Crystal record: ScNi2Ga2 (I4/mmm)

ScNi2Ga2 was derived from ScNi2Si2 (I4/mmm) by replacing Si by Ga.

How was it computed?
We optimised the atoms and lattice with plane-wave PBEsol in VASP, keeping the symmetry. For comparison we relaxed it with the machine-learned potential SevenNet-0.

Computing times, on virtual CPUs of a shared Intel Xeon server
Method | k-points | One run
PBEsol (VASP) | 10×10×10 | 1.7 min on 1 CPU
SevenNet-0 | n/a | under 1 s on 1 CPU
One run is the wall time to compute the 5-atom cell from scratch, at fixed geometry with those k-points, plus any analysis of its bands, orbitals and charges, which differs between methods.

The properties listed below are for a state with no moment on Ni. The density of states is a broadened average over interpolated bands, and can be 20% or more from the value at the Fermi level itself.

Where are the atoms?
The crystal is tetragonal (I4/mmm). Its primitive cell in extended XYZ format, in Å:
5
Lattice="0 -3.742 0 -3.742 0 0 1.871 -1.871 -5.229" pbc="T T T"
Ga 0 -3.742 -4.008
Ga -1.871 -1.871 -1.221
Sc 0 0 0
Ni 0 -1.871 -2.615
Ni -1.871 -3.742 -2.615

What is known of its stability?
At 0 K, PBEsol finds it unstable against strain.

What does the calculation predict?
Property | Method and value
Formation energy (eV/atom) | PBEsol gives −0.506, SevenNet-0 gives −0.502
Volume per atom (Å³) | PBEsol gives 14.64, SevenNet-0 gives 15.30
Density of states at E_F (states/eV per atom) | PBEsol gives 0.68
Highest phonon at Γ (cm⁻¹) | PBEsol gives 278, SevenNet-0 gives 276

It has no band gap in PBEsol, and the states at the Fermi level are mainly Ni d and Sc d.